Relaxed structures: ScInAlN3

One point defect at a time was put into ScInAlN3: Sc vacancy; In vacancy (site 2 of 2). The perfect cell has 48 atoms. Its lattice was held, and the atoms relaxed.

ScInAlN3 (P-3m1), relaxed in r2SCAN:
{"group": "P-3m1", "cell": {"a": 3.125, "c": 15.266}, "sites": [["Al", "2d", "1/3", "2/3", 0.666], ["In", "1a", 0, 0, 0], ["In", "1b", 0, 0, 0.5], ["N", "2c", 0, 0, 0.2604], ["N", "2d", "1/3", "2/3", 0.4064], ["N", "2d", "1/3", "2/3", 0.9088], ["Sc", "2d", "1/3", "2/3", 0.1746]]}

ScInAlN3 (P-3m1), relaxed in PBEsol:
{"group": "P-3m1", "cell": {"a": 3.12, "c": 15.207}, "sites": [["Al", "2d", "1/3", "2/3", 0.6666], ["In", "1a", 0, 0, 0], ["In", "1b", 0, 0, 0.5], ["N", "2c", 0, 0, 0.2596], ["N", "2d", "1/3", "2/3", 0.4058], ["N", "2d", "1/3", "2/3", 0.9084], ["Sc", "2d", "1/3", "2/3", 0.1742]]}

A neutral Sc vacancy in ScInAlN3 (P-3m1), 48-atom cell, spin-polarized, relaxed in r2SCAN:
{"group": "P3m1", "cell": {"a": 6.251, "c": 15.266}, "sites": [["Al", "1a", 0, 0, 0.3344], ["Al", "1b", "1/3", "2/3", 0.6635], ["Al", "3d", 0.3188, 0.1594, 0.6713], ["Al", "3d", 0.5002, 0.0005, 0.3344], ["In", "1c", "2/3", "1/3", 0.0078], ["In", "1c", "2/3", "1/3", 0.5031], ["In", "3d", 0.1654, 0.3308, 0.9963], ["In", "3d", 0.1665, 0.3331, 0.5001], ["N", "1a", 0, 0, 0.0907], ["N", "1a", 0, 0, 0.5935], ["N", "1b", "1/3", "2/3", 0.4053], ["N", "1b", "1/3", "2/3", 0.9066], ["N", "1c", "2/3", "1/3", 0.2606], ["N", "1c", "2/3", "1/3", 0.739], ["N", "3d", 0.002, 0.501, 0.5918], ["N", "3d", 0.003, 0.5015, 0.0922], ["N", "3d", 0.1663, 0.3326, 0.2606], ["N", "3d", 0.1715, 0.3429, 0.7346], ["N", "3d", 0.3332, 0.1666, 0.4064], ["N", "3d", 0.3524, 0.1762, 0.9131], ["Sc", "1b", "1/3", "2/3", 0.1745], ["Sc", "3d", 0.0019, 0.501, 0.8228], ["Sc", "3d", 0.3319, 0.1659, 0.1748]]}

A neutral Sc vacancy in ScInAlN3 (P-3m1), 48-atom cell, spin-polarized, relaxed in PBEsol (doubtful):
{"group": "P3m1", "cell": {"a": 6.24, "c": 15.207}, "sites": [["Al", "1a", 0, 0, 0.3339], ["Al", "1b", "1/3", "2/3", 0.6662], ["Al", "3d", 0.3196, 0.1598, 0.6724], ["Al", "3d", 0.5004, 0.0007, 0.3338], ["In", "1c", "2/3", "1/3", 0.006], ["In", "1c", "2/3", "1/3", 0.5029], ["In", "3d", 0.1646, 0.3292, 0.9953], ["In", "3d", 0.1667, 0.3334, 0.5008], ["N", "1a", 0, 0, 0.0919], ["N", "1a", 0, 0, 0.5943], ["N", "1b", "1/3", "2/3", 0.4049], ["N", "1b", "1/3", "2/3", 0.9059], ["N", "1c", "2/3", "1/3", 0.2597], ["N", "1c", "2/3", "1/3", 0.74], ["N", "3d", 0, 0.5, 0.5923], ["N", "3d", 0.0036, 0.5018, 0.0926], ["N", "3d", 0.1664, 0.3329, 0.2599], ["N", "3d", 0.1725, 0.345, 0.7352], ["N", "3d", 0.333, 0.1665, 0.4056], ["N", "3d", 0.3514, 0.1757, 0.9128], ["Sc", "1b", "1/3", "2/3", 0.1739], ["Sc", "3d", 0.0013, 0.5006, 0.8238], ["Sc", "3d", 0.3321, 0.166, 0.1739]]}

A neutral In vacancy (site 2 of 2) in ScInAlN3 (P-3m1), 48-atom cell, relaxed in r2SCAN:
{"group": "P-3m1", "cell": {"a": 6.251, "c": 15.266}, "sites": [["Al", "2d", "1/3", "2/3", 0.3357], ["Al", "6i", 0.1593, 0.3187, 0.6584], ["In", "1a", 0, 0, 0], ["In", "3e", 0, 0.5, 0], ["In", "3f", 0, 0.5, 0.5], ["N", "2c", 0, 0, 0.2619], ["N", "2d", "1/3", "2/3", 0.091], ["N", "2d", "1/3", "2/3", 0.5952], ["N", "6i", 0.0009, 0.5004, 0.258], ["N", "6i", 0.1665, 0.3329, 0.9088], ["N", "6i", 0.1735, 0.347, 0.4017], ["Sc", "2d", "1/3", "2/3", 0.8211], ["Sc", "6i", 0.167, 0.3339, 0.1765]]}

A neutral In vacancy (site 2 of 2) in ScInAlN3 (P-3m1), 48-atom cell, relaxed in PBEsol:
{"group": "P-3m1", "cell": {"a": 6.24, "c": 15.207}, "sites": [["Al", "2d", "1/3", "2/3", 0.335], ["Al", "6i", 0.1601, 0.3201, 0.6593], ["In", "1a", 0, 0, 0], ["In", "3e", 0, 0.5, 0], ["In", "3f", 0, 0.5, 0.5], ["N", "2c", 0, 0, 0.2608], ["N", "2d", "1/3", "2/3", 0.0915], ["N", "2d", "1/3", "2/3", 0.5961], ["N", "6i", 0.0005, 0.5003, 0.2572], ["N", "6i", 0.1665, 0.3329, 0.9083], ["N", "6i", 0.1735, 0.3469, 0.4015], ["Sc", "2d", "1/3", "2/3", 0.8217], ["Sc", "6i", 0.1669, 0.3339, 0.1761]]}
